Relaxed structures: CdZnSi2P4

In CdZnSi2P4, one Zn atom in 5 was replaced by Ga, Sb or Hg. All runs used one cell of 40 atoms, in which the atoms and the lattice relaxed.

CdZnSi2P4 (I-4), relaxed in r2SCAN+D4:
{"group": "I-4", "cell": {"a": 5.505, "c": 10.479}, "sites": [["Cd", "2a", 0, 0, 0], ["P", "8g", 0.2188, 0.2383, 0.3696], ["Si", "2b", 0, 0, 0.5], ["Si", "2c", 0, 0.5, 0.25], ["Zn", "2d", 0, 0.5, 0.75]]}

Ga substituting for Zn in CdZnSi2P4 (I-4), 1 in 5, relaxed in r2SCAN:
{"group": "I-4", "cell": {"a": 12.352, "c": 10.528}, "sites": [["Cd", "2b", 0, 0, 0.5], ["Cd", "8g", 0.0992, 0.7019, 0.9992], ["Ga", "2c", 0, 0.5, 0.25], ["P", "8g", 0.0397, 0.3398, 0.3709], ["P", "8g", 0.04, 0.8615, 0.1309], ["P", "8g", 0.0604, 0.3597, 0.8686], ["P", "8g", 0.0609, 0.8389, 0.6294], ["P", "8g", 0.2388, 0.7402, 0.3697], ["Si", "2a", 0, 0, 0], ["Si", "2d", 0, 0.5, 0.75], ["Si", "8g", 0.1006, 0.1995, 0.2485], ["Si", "8g", 0.1017, 0.6989, 0.5011], ["Zn", "8g", 0.0992, 0.1996, 0.7491]]}

Ga substituting for Zn in CdZnSi2P4 (I-4), 1 in 5, relaxed in PBEsol:
{"group": "I-4", "cell": {"a": 12.276, "c": 10.515}, "sites": [["Cd", "2b", 0, 0, 0.5], ["Cd", "8g", 0.099, 0.7018, 0.9994], ["Ga", "2c", 0, 0.5, 0.25], ["P", "8g", 0.0404, 0.3402, 0.3714], ["P", "8g", 0.0412, 0.861, 0.131], ["P", "8g", 0.0597, 0.8395, 0.6294], ["P", "8g", 0.0598, 0.3586, 0.8686], ["P", "8g", 0.2395, 0.7415, 0.3697], ["Si", "2a", 0, 0, 0], ["Si", "2d", 0, 0.5, 0.75], ["Si", "8g", 0.1006, 0.1993, 0.2483], ["Si", "8g", 0.1018, 0.699, 0.5012], ["Zn", "8g", 0.0992, 0.1996, 0.7491]]}

Ga substituting for Zn in CdZnSi2P4 (I-4), 1 in 5, relaxed in r2SCAN+D4:
{"group": "I-4", "cell": {"a": 12.306, "c": 10.483}, "sites": [["Cd", "2b", 0, 0, 0.5], ["Cd", "8g", 0.0993, 0.7019, 0.9991], ["Ga", "2c", 0, 0.5, 0.25], ["P", "8g", 0.0397, 0.34, 0.371], ["P", "8g", 0.0401, 0.8614, 0.131], ["P", "8g", 0.0603, 0.3594, 0.8685], ["P", "8g", 0.0608, 0.839, 0.6295], ["P", "8g", 0.2387, 0.7405, 0.3695], ["Si", "2a", 0, 0, 0], ["Si", "2d", 0, 0.5, 0.75], ["Si", "8g", 0.1006, 0.1997, 0.2484], ["Si", "8g", 0.1017, 0.6989, 0.5012], ["Zn", "8g", 0.0991, 0.1995, 0.7491]]}

Sb substituting for Zn in CdZnSi2P4 (I-4), 1 in 5, relaxed in r2SCAN:
{"group": "I-4", "cell": {"a": 12.592, "c": 10.336}, "sites": [["Cd", "2b", 0, 0, 0.5], ["Cd", "8g", 0.0982, 0.7006, 0.0011], ["P", "8g", 0.0418, 0.8631, 0.13], ["P", "8g", 0.0452, 0.3189, 0.3755], ["P", "8g", 0.0526, 0.8369, 0.6324], ["P", "8g", 0.0618, 0.3634, 0.873], ["P", "8g", 0.2371, 0.2585, 0.13], ["Sb", "2c", 0, 0.5, 0.25], ["Si", "2a", 0, 0, 0], ["Si", "2d", 0, 0.5, 0.75], ["Si", "8g", 0.0999, 0.7031, 0.4998], ["Si", "8g", 0.1006, 0.1884, 0.2471], ["Zn", "8g", 0.1048, 0.2053, 0.7509]]}

Sb substituting for Zn in CdZnSi2P4 (I-4), 1 in 5, relaxed in PBEsol:
{"group": "I-4", "cell": {"a": 12.505, "c": 10.323}, "sites": [["Cd", "2b", 0, 0, 0.5], ["Cd", "8g", 0.0979, 0.7009, 0.0011], ["P", "8g", 0.0436, 0.8628, 0.1303], ["P", "8g", 0.046, 0.3196, 0.3763], ["P", "8g", 0.0513, 0.8375, 0.6321], ["P", "8g", 0.0611, 0.3622, 0.8729], ["P", "8g", 0.2379, 0.2576, 0.13], ["Sb", "2c", 0, 0.5, 0.25], ["Si", "2a", 0, 0, 0], ["Si", "2d", 0, 0.5, 0.75], ["Si", "8g", 0.1004, 0.703, 0.5], ["Si", "8g", 0.1004, 0.1879, 0.2469], ["Zn", "8g", 0.105, 0.2058, 0.7507]]}

Sb substituting for Zn in CdZnSi2P4 (I-4), 1 in 5, relaxed in r2SCAN+D4:
{"group": "I-4", "cell": {"a": 12.549, "c": 10.291}, "sites": [["Cd", "2b", 0, 0, 0.5], ["Cd", "8g", 0.0981, 0.7005, 0.0013], ["P", "8g", 0.0421, 0.8632, 0.1301], ["P", "8g", 0.0452, 0.3189, 0.3754], ["P", "8g", 0.0523, 0.8369, 0.6325], ["P", "8g", 0.0618, 0.3633, 0.8731], ["P", "8g", 0.2372, 0.2583, 0.13], ["Sb", "2c", 0, 0.5, 0.25], ["Si", "2a", 0, 0, 0], ["Si", "2d", 0, 0.5, 0.75], ["Si", "8g", 0.1, 0.7032, 0.4998], ["Si", "8g", 0.1006, 0.1882, 0.2469], ["Zn", "8g", 0.1049, 0.2055, 0.751]]}

Hg substituting for Zn in CdZnSi2P4 (I-4), 1 in 5, relaxed in r2SCAN:
{"group": "I-4", "cell": {"a": 12.419, "c": 10.524}, "sites": [["Cd", "2b", 0, 0, 0.5], ["Cd", "8g", 0.0998, 0.7021, 0.9969], ["Hg", "2c", 0, 0.5, 0.25], ["P", "8g", 0.0406, 0.8613, 0.1297], ["P", "8g", 0.0427, 0.3313, 0.3771], ["P", "8g", 0.0585, 0.8392, 0.632], ["P", "8g", 0.0615, 0.3611, 0.8699], ["P", "8g", 0.2379, 0.2617, 0.1316], ["Si", "2a", 0, 0, 0], ["Si", "2d", 0, 0.5, 0.75], ["Si", "8g", 0.0992, 0.1973, 0.2496], ["Si", "8g", 0.1001, 0.7016, 0.5015], ["Zn", "8g", 0.1014, 0.2012, 0.7503]]}

Hg substituting for Zn in CdZnSi2P4 (I-4), 1 in 5, relaxed in PBEsol:
{"group": "I-4", "cell": {"a": 12.335, "c": 10.517}, "sites": [["Cd", "2b", 0, 0, 0.5], ["Cd", "8g", 0.0999, 0.7024, 0.9965], ["Hg", "2c", 0, 0.5, 0.25], ["P", "8g", 0.0419, 0.8607, 0.1297], ["P", "8g", 0.0434, 0.3327, 0.3773], ["P", "8g", 0.0574, 0.8398, 0.6319], ["P", "8g", 0.0609, 0.3599, 0.8698], ["P", "8g", 0.2388, 0.7389, 0.3681], ["Si", "2a", 0, 0, 0], ["Si", "2d", 0, 0.5, 0.75], ["Si", "8g", 0.099, 0.1973, 0.2497], ["Si", "8g", 0.1002, 0.7015, 0.5015], ["Zn", "8g", 0.1014, 0.2013, 0.7503]]}

Hg substituting for Zn in CdZnSi2P4 (I-4), 1 in 5, relaxed in r2SCAN+D4:
{"group": "I-4", "cell": {"a": 12.374, "c": 10.487}, "sites": [["Cd", "2b", 0, 0, 0.5], ["Cd", "8g", 0.0998, 0.7021, 0.9968], ["Hg", "2c", 0, 0.5, 0.25], ["P", "8g", 0.0409, 0.8613, 0.1298], ["P", "8g", 0.0428, 0.3314, 0.3772], ["P", "8g", 0.0583, 0.8393, 0.6321], ["P", "8g", 0.0615, 0.361, 0.8698], ["P", "8g", 0.238, 0.2617, 0.1317], ["Si", "2a", 0, 0, 0], ["Si", "2d", 0, 0.5, 0.75], ["Si", "8g", 0.0992, 0.1972, 0.2496], ["Si", "8g", 0.1001, 0.7017, 0.5015], ["Zn", "8g", 0.1015, 0.2013, 0.7503]]}
